Relaxed structures: Zn2SSe

Biaxial strain was applied to Zn2SSe in the (0001) plane. Positive strain is tensile. The atoms and the rest of the lattice relaxed, so that the only stress is the imposed one.

Zn2SSe (P3m1), -1.6% biaxial strain in the (0001) plane, relaxed in r2SCAN (VASP):
{"group": "P3m1", "cell": {"a": 3.839, "c": 12.94}, "sites": [["S", "1a", 0, 0, 0.0677], ["S", "1c", "2/3", "1/3", 0.3076], ["Se", "1a", 0, 0, 0.5593], ["Se", "1c", "2/3", "1/3", 0.8193], ["Zn", "1a", 0, 0, 0.2483], ["Zn", "1a", 0, 0, 0.7477], ["Zn", "1c", "2/3", "1/3", 0.0088], ["Zn", "1c", "2/3", "1/3", 0.4872]]}

Zn2SSe (P3m1), -1.6% biaxial strain in the (0001) plane, relaxed in PBEsol (VASP):
{"group": "P3m1", "cell": {"a": 3.82, "c": 12.883}, "sites": [["S", "1a", 0, 0, 0.0677], ["S", "1c", "2/3", "1/3", 0.3074], ["Se", "1a", 0, 0, 0.5594], ["Se", "1c", "2/3", "1/3", 0.8196], ["Zn", "1a", 0, 0, 0.2483], ["Zn", "1a", 0, 0, 0.7477], ["Zn", "1c", "2/3", "1/3", 0.0089], ["Zn", "1c", "2/3", "1/3", 0.4869]]}

Zn2SSe (P3m1), -0.8% biaxial strain in the (0001) plane, relaxed in r2SCAN (VASP):
{"group": "P3m1", "cell": {"a": 3.87, "c": 12.876}, "sites": [["S", "1a", 0, 0, 0.067], ["S", "1c", "2/3", "1/3", 0.3071], ["Se", "1a", 0, 0, 0.5587], ["Se", "1c", "2/3", "1/3", 0.8186], ["Zn", "1a", 0, 0, 0.2488], ["Zn", "1a", 0, 0, 0.7485], ["Zn", "1c", "2/3", "1/3", 0.0092], ["Zn", "1c", "2/3", "1/3", 0.488]]}

Zn2SSe (P3m1), -0.8% biaxial strain in the (0001) plane, relaxed in PBEsol (VASP):
{"group": "P3m1", "cell": {"a": 3.851, "c": 12.82}, "sites": [["S", "1a", 0, 0, 0.0671], ["S", "1c", "2/3", "1/3", 0.3069], ["Se", "1a", 0, 0, 0.5588], ["Se", "1c", "2/3", "1/3", 0.819], ["Zn", "1a", 0, 0, 0.2488], ["Zn", "1a", 0, 0, 0.7484], ["Zn", "1c", "2/3", "1/3", 0.0095], ["Zn", "1c", "2/3", "1/3", 0.4876]]}

Zn2SSe (P3m1), +0.8% biaxial strain in the (0001) plane, relaxed in r2SCAN (VASP):
{"group": "P3m1", "cell": {"a": 3.933, "c": 12.764}, "sites": [["S", "1a", 0, 0, 0.0661], ["S", "1c", "2/3", "1/3", 0.3062], ["Se", "1a", 0, 0, 0.5577], ["Se", "1c", "2/3", "1/3", 0.8175], ["Zn", "1a", 0, 0, 0.2495], ["Zn", "1a", 0, 0, 0.7496], ["Zn", "1c", "2/3", "1/3", 0.0102], ["Zn", "1c", "2/3", "1/3", 0.4892]]}

Zn2SSe (P3m1), +0.8% biaxial strain in the (0001) plane, relaxed in PBEsol (VASP):
{"group": "P3m1", "cell": {"a": 3.913, "c": 12.694}, "sites": [["S", "1a", 0, 0, 0.066], ["S", "1c", "2/3", "1/3", 0.3058], ["Se", "1a", 0, 0, 0.5575], ["Se", "1c", "2/3", "1/3", 0.8177], ["Zn", "1a", 0, 0, 0.2498], ["Zn", "1a", 0, 0, 0.7497], ["Zn", "1c", "2/3", "1/3", 0.0107], ["Zn", "1c", "2/3", "1/3", 0.4889]]}

Zn2SSe (P3m1), +1.6% biaxial strain in the (0001) plane, relaxed in r2SCAN (VASP):
{"group": "P3m1", "cell": {"a": 3.964, "c": 12.704}, "sites": [["S", "1a", 0, 0, 0.0656], ["S", "1c", "2/3", "1/3", 0.3057], ["Se", "1a", 0, 0, 0.557], ["Se", "1c", "2/3", "1/3", 0.8168], ["Zn", "1a", 0, 0, 0.2503], ["Zn", "1a", 0, 0, 0.7503], ["Zn", "1c", "2/3", "1/3", 0.0106], ["Zn", "1c", "2/3", "1/3", 0.4898]]}

Zn2SSe (P3m1), +1.6% biaxial strain in the (0001) plane, relaxed in PBEsol (VASP):
{"group": "P3m1", "cell": {"a": 3.944, "c": 12.633}, "sites": [["S", "1a", 0, 0, 0.0655], ["S", "1c", "2/3", "1/3", 0.3053], ["Se", "1a", 0, 0, 0.5569], ["Se", "1c", "2/3", "1/3", 0.817], ["Zn", "1a", 0, 0, 0.2503], ["Zn", "1a", 0, 0, 0.7503], ["Zn", "1c", "2/3", "1/3", 0.0112], ["Zn", "1c", "2/3", "1/3", 0.4895]]}

Zn2SSe (P3m1), +1.6% biaxial strain in the (0001) plane, other dimensions held, relaxed in r2SCAN (VASP):
{"group": "P3m1", "cell": {"a": 3.964, "c": 12.82}, "sites": [["S", "1a", 0, 0, 0.066], ["S", "1c", "2/3", "1/3", 0.3062], ["Se", "1a", 0, 0, 0.5575], ["Se", "1c", "2/3", "1/3", 0.8172], ["Zn", "1a", 0, 0, 0.2496], ["Zn", "1a", 0, 0, 0.7498], ["Zn", "1c", "2/3", "1/3", 0.0102], ["Zn", "1c", "2/3", "1/3", 0.4894]]}

Zn2SSe (P3m1), +1.6% biaxial strain in the (0001) plane, other dimensions held, relaxed in PBEsol (VASP):
{"group": "P3m1", "cell": {"a": 3.944, "c": 12.756}, "sites": [["S", "1a", 0, 0, 0.066], ["S", "1c", "2/3", "1/3", 0.3059], ["Se", "1a", 0, 0, 0.5573], ["Se", "1c", "2/3", "1/3", 0.8174], ["Zn", "1a", 0, 0, 0.2499], ["Zn", "1a", 0, 0, 0.7498], ["Zn", "1c", "2/3", "1/3", 0.0106], ["Zn", "1c", "2/3", "1/3", 0.4891]]}
